Relaxed structures: Sr4PBiS

In Sr4PBiS at 1 GPa, every Sr atom was replaced by Ca, Ba or Pb. Each began in the structure of Sr4PBiS, and the atoms and the lattice relaxed at 1 GPa within its symmetry.

Sr4PBiS (I4mm), at 1 GPa, relaxed in r2SCAN (VASP):
{"group": "I4mm", "cell": {"a": 5.382, "c": 16.682}, "sites": [["Bi", "2a", 0, 0, 0.2025], ["P", "2a", 0, 0, 0.4647], ["S", "2a", 0, 0, 0.8312], ["Sr", "2a", 0, 0, 0.012], ["Sr", "2a", 0, 0, 0.6482], ["Sr", "4b", 0, 0.5, 0.3446]]}

Ca4PBiS (I4mm), at 1 GPa, relaxed in r2SCAN (VASP):
{"group": "I4mm", "cell": {"a": 5.065, "c": 15.812}, "sites": [["Bi", "2a", 0, 0, 0.2006], ["Ca", "2a", 0, 0, 0.0102], ["Ca", "2a", 0, 0, 0.6486], ["Ca", "4b", 0, 0.5, 0.3453], ["P", "2a", 0, 0, 0.4658], ["S", "2a", 0, 0, 0.8321]]}

Ca4PBiS (I4mm), at 1 GPa, relaxed in PBEsol (GPAW):
{"group": "I4mm", "cell": {"a": 5.014, "c": 15.64}, "sites": [["Bi", "2a", 0, 0, 0.2013], ["Ca", "2a", 0, 0, 0.0099], ["Ca", "2a", 0, 0, 0.6486], ["Ca", "4b", 0, 0.5, 0.346], ["P", "2a", 0, 0, 0.4652], ["S", "2a", 0, 0, 0.8308]]}

Ba4PBiS (I4mm), at 1 GPa, relaxed in r2SCAN (VASP):
{"group": "I4mm", "cell": {"a": 5.663, "c": 17.602}, "sites": [["Ba", "2a", 0, 0, 0.0143], ["Ba", "2a", 0, 0, 0.6471], ["Ba", "4b", 0, 0.5, 0.3479], ["Bi", "2a", 0, 0, 0.2029], ["P", "2a", 0, 0, 0.4646], ["S", "2a", 0, 0, 0.8233]]}

Ba4PBiS (I4mm), at 1 GPa, relaxed in PBEsol (GPAW):
{"group": "I4mm", "cell": {"a": 5.579, "c": 17.463}, "sites": [["Ba", "2a", 0, 0, 0.0149], ["Ba", "2a", 0, 0, 0.6466], ["Ba", "4b", 0, 0.5, 0.3502], ["Bi", "2a", 0, 0, 0.2036], ["P", "2a", 0, 0, 0.4637], ["S", "2a", 0, 0, 0.8187]]}

Pb4PBiS (I4mm), at 1 GPa, relaxed in r2SCAN (VASP):
{"group": "I4mm", "cell": {"a": 4.82, "c": 18.607}, "sites": [["Bi", "2a", 0, 0, 0.1687], ["P", "2a", 0, 0, 0.4726], ["Pb", "2a", 0, 0, 0.0143], ["Pb", "2a", 0, 0, 0.6406], ["Pb", "4b", 0, 0.5, 0.3789], ["S", "2a", 0, 0, 0.794]]}

Pb4PBiS (I4mm), at 1 GPa, relaxed in PBEsol (GPAW):
{"group": "I4mm", "cell": {"a": 4.686, "c": 18.559}, "sites": [["Bi", "2a", 0, 0, 0.1703], ["P", "2a", 0, 0, 0.4766], ["Pb", "2a", 0, 0, 0.0135], ["Pb", "2a", 0, 0, 0.6388], ["Pb", "4b", 0, 0.5, 0.3792], ["S", "2a", 0, 0, 0.7902]]}
